Relaxed structures: NbSnS4

One point defect at a time was put into NbSnS4: Nb vacancy; S interstitial; Sn interstitial. The perfect cell has 24 atoms. Its lattice was held, and the atoms relaxed.

A neutral Nb vacancy in NbSnS4 (P3m1), 24-atom cell, relaxed in r2SCAN+D3(BJ) (VASP):
23
Lattice="7.0425 0 0 -3.5213 6.099 0 0 0 11.8899" pbc="T T T"
Sn 1.735 0.999 1.45
Sn -0.027 4.05 1.45
Sn 5.253 0.998 1.453
Sn 3.495 4.049 1.45
S -0.026 2.016 2.962
S 3.49 2.018 2.96
S -1.786 5.066 2.957
S 1.733 5.06 2.96
S 5.144 3.102 5.94
S 3.499 5.951 5.94
S 0.001 6.098 5.988
S 1.602 2.956 6.454
Nb 3.735 2.132 7.38
Nb 1.955 5.216 7.38
Nb -1.587 5.181 7.604
S 1.779 0.982 8.825
S -0.019 4.097 8.825
S 5.235 0.988 8.854
S 3.549 4.08 8.904
S 1.734 3.033 11.83
S 5.256 3.03 11.831
S -0.027 6.082 11.828
S 3.493 6.084 11.831

A neutral Nb vacancy in NbSnS4 (P3m1), 24-atom cell, relaxed in PBE+D3(BJ) (VASP):
23
Lattice="7.0035 0 0 -3.5018 6.0652 0 0 0 11.6569" pbc="T T T"
Sn 1.73 0.995 1.415
Sn 5.226 0.994 1.42
Sn -0.023 4.031 1.415
Sn 3.48 4.029 1.415
S -1.772 5.041 2.949
S -0.022 2.007 2.955
S 3.473 2.01 2.953
S 1.728 5.033 2.953
S 3.512 0.004 5.83
S 5.114 3.089 5.794
S 3.483 5.914 5.794
S 1.562 2.922 6.338
Nb 3.705 2.118 7.259
Nb 1.937 5.18 7.259
Nb -1.583 5.15 7.431
S 1.751 0.992 8.668
S 5.208 0.983 8.737
S -0.014 4.05 8.668
S 3.535 4.061 8.785
S 1.73 3.019 11.535
S 5.233 3.015 11.537
S -0.024 6.05 11.528
S 3.479 6.054 11.537

A neutral S interstitial in NbSnS4 (P3m1), 24-atom cell, relaxed in r2SCAN+D3(BJ) (VASP):
25
Lattice="7.0425 0 0 -3.5213 6.099 0 0 0 11.8899" pbc="T T T"
Sn 5.184 1.073 1.428
Sn -0.091 4.119 1.373
Sn 1.674 1.072 1.451
Sn 3.43 4.113 1.451
S -0.106 2.116 2.918
S -1.826 5.12 2.927
S 1.636 5.132 2.918
S 3.433 2.084 2.964
S 0.769 0.723 5.598
S 3.28 5.071 5.598
S -1.677 2.945 6.16
S 1.825 3.012 6.219
S 0.133 6.079 6.16
Nb -1.926 5.178 7.34
Nb -0.002 1.844 7.603
Nb 3.58 1.999 7.607
Nb 1.923 5.179 7.603
S 0.025 4.052 8.815
S 1.836 0.94 9.003
S 3.625 4.039 9.003
S 5.318 0.996 9.116
S 6.962 0.047 11.837
S 3.427 0.066 11.806
S 1.689 3.091 11.809
S 5.178 3.098 11.806

A neutral S interstitial in NbSnS4 (P3m1), 24-atom cell, relaxed in PBE+D3(BJ) (VASP):
25
Lattice="7.0035 0 0 -3.5018 6.0652 0 0 0 11.6569" pbc="T T T"
Sn -0.088 4.094 1.326
Sn 1.668 1.065 1.433
Sn 5.157 1.066 1.402
Sn 3.413 4.088 1.433
S -0.106 2.113 2.915
S -1.802 5.084 2.923
S 1.619 5.101 2.915
S 3.419 2.07 2.969
S 0.782 0.727 5.46
S 3.263 5.025 5.46
S -1.667 2.932 5.992
S 0.129 6.043 5.992
S 1.811 2.998 6.053
Nb -1.913 5.148 7.208
Nb -0.012 1.848 7.455
Nb 3.566 1.985 7.464
Nb 1.895 5.151 7.455
S 0.013 4.036 8.683
S 1.821 0.939 8.868
S 3.599 4.019 8.868
S 5.289 0.99 8.985
S 3.408 0.071 11.516
S 1.689 3.068 11.521
S 5.145 3.078 11.516
S 6.928 0.044 11.557

A neutral Sn interstitial in NbSnS4 (P3m1), 24-atom cell, relaxed in r2SCAN+D3(BJ) (VASP):
25
Lattice="7.0425 0 0 -3.5213 6.099 0 0 0 11.8899" pbc="T T T"
S -1.617 3.132 0.043
S 1.736 3.118 0.04
S 0.047 6.043 0.04
Sn 1.794 1.035 1.509
Sn 5.342 1.037 1.498
Sn 3.569 4.108 1.498
Sn 0.052 4.096 1.752
S 3.574 2.063 2.967
S 0.035 1.98 3.063
S -1.789 5.14 3.063
S 1.881 5.152 3.058
S 1.746 3.088 5.556
S 0.026 6.067 5.556
S 5.253 3.033 5.835
S 3.465 6.066 5.986
Nb 3.24 1.871 6.984
Nb 0.139 2.176 7.174
Nb 1.44 4.897 7.154
Nb -1.568 5.131 7.174
S 5.226 0.975 8.444
S 3.457 4.038 8.444
S 1.678 0.969 8.736
S -0.145 3.982 8.795
Sn 3.627 2.094 10.127
S 0.048 0.028 11.849

A neutral Sn interstitial in NbSnS4 (P3m1), 24-atom cell, relaxed in PBE+D3(BJ) (VASP):
25
Lattice="7.0035 0 0 -3.5018 6.0652 0 0 0 11.6569" pbc="T T T"
Sn 5.31 1.026 1.449
Sn 3.543 4.085 1.449
Sn 1.774 1.024 1.462
Sn 0.048 4.071 1.791
S 3.548 2.048 2.939
S 0.025 1.94 3.065
S -1.809 5.117 3.065
S 1.889 5.134 3.059
S 1.727 3.059 5.402
S 0.011 6.031 5.402
S 5.218 3.012 5.67
S 3.44 6.03 5.842
Nb 3.245 1.874 6.851
Nb 0.134 2.177 7.036
Nb 1.449 4.88 7.024
Nb -1.55 5.093 7.036
S 5.225 0.971 8.309
S 3.454 4.039 8.309
S 1.662 0.96 8.588
S -0.121 3.974 8.682
Sn 3.602 2.08 9.975
S 0.043 0.025 11.534
S -1.585 3.128 11.637
S 1.698 3.111 11.632
S 0.042 5.98 11.632
